Relaxed structures: Ag2SnSe3

In Ag2SnSe3, one Ag atom in 8 (site 1 of 3) was replaced by Na, Mn or Cd. All runs used one cell of 24 atoms, in which the atoms and the lattice relaxed.

Na substituting for Ag (site 1 of 3) in Ag2SnSe3 (Fdd2), 1 in 8, relaxed in PBEsol:
24
Lattice="-4.2566 0.0141 -5.8992 4.2566 -0.0141 -5.8992 -4.2141 -13.0179 0" pbc="T T T"
Se -2.097 -8.609 -10.496
Se -2.118 -4.408 -10.496
Sn -2.214 -10.743 -8.944
Sn -2 -2.275 -8.944
Ag -2.107 -6.509 -8.846
Se -4.31 -6.498 -7.482
Se 0.096 -6.52 -7.482
Se -4.141 -10.76 -7.295
Se -0.073 -2.258 -7.295
Ag 0 0 -6.072
Sn -0.084 -8.577 -6.022
Sn -4.13 -4.441 -6.022
Ag -4.031 -8.521 -5.945
Ag -0.183 -4.497 -5.945
Se -6.232 -12.818 -4.435
Se -2.005 -8.805 -4.382
Se -2.209 -4.213 -4.382
Se 2.018 -0.199 -4.435
Ag -2.107 -6.509 -3.223
Ag -1.791 -11.092 -3.092
Ag -2.423 -1.926 -3.092
Se -4.161 -10.573 -1.797
Se -0.053 -2.445 -1.797
Na 0 0 -0.243

Mn substituting for Ag (site 1 of 3) in Ag2SnSe3 (Fdd2), 1 in 8, spin-polarized, relaxed in PBEsol:
24
Lattice="-4.2353 0.0047 -5.9463 4.2353 -0.0047 -5.9463 -4.2211 -12.7619 0" pbc="T T T"
Se -2.062 -8.471 -10.546
Se -2.159 -4.291 -10.546
Sn -2.228 -10.649 -9.012
Sn -1.993 -2.113 -9.012
Ag -2.111 -6.381 -8.912
Se 0.083 -6.546 -7.57
Se -4.304 -6.216 -7.57
Se -4.211 -10.508 -7.418
Se -0.01 -2.254 -7.418
Ag 0 0 -6.198
Ag -4.068 -8.274 -6.07
Ag -0.153 -4.488 -6.07
Sn -0.066 -8.544 -6.007
Sn -4.156 -4.218 -6.007
Se -6.381 -12.681 -4.693
Se 2.16 -0.081 -4.693
Se -2.081 -8.622 -4.468
Se -2.14 -4.14 -4.468
Ag -2.111 -6.381 -3.231
Ag -1.947 -10.839 -3.082
Ag -2.274 -1.923 -3.082
Se -4.169 -10.768 -1.574
Se -0.052 -1.994 -1.574
Mn 0 0 -0.038

Cd substituting for Ag (site 1 of 3) in Ag2SnSe3 (Fdd2), 1 in 8, relaxed in PBEsol:
24
Lattice="-4.2695 -0.0059 -5.9849 4.2695 0.0059 -5.9849 -4.2873 -12.8126 0" pbc="T T T"
Cd 0 0 -11.955
Se -2.089 -8.513 -10.621
Se -2.199 -4.299 -10.621
Sn -2.264 -10.641 -9.054
Sn -2.024 -2.171 -9.054
Ag -2.144 -6.406 -8.996
Se 0.049 -6.511 -7.627
Se -4.336 -6.302 -7.627
Se -4.272 -10.556 -7.485
Se -0.016 -2.257 -7.485
Ag 0 0 -6.288
Sn -0.086 -8.501 -6.05
Ag -4.128 -8.34 -6.094
Ag -0.16 -4.473 -6.094
Sn -4.201 -4.311 -6.05
Se -6.321 -12.729 -4.61
Se 2.034 -0.084 -4.61
Se -2.115 -8.619 -4.517
Se -2.173 -4.193 -4.517
Ag -2.144 -6.406 -3.204
Ag -1.964 -10.818 -3.128
Ag -2.324 -1.995 -3.128
Se -4.214 -10.67 -1.661
Se -0.073 -2.142 -1.661
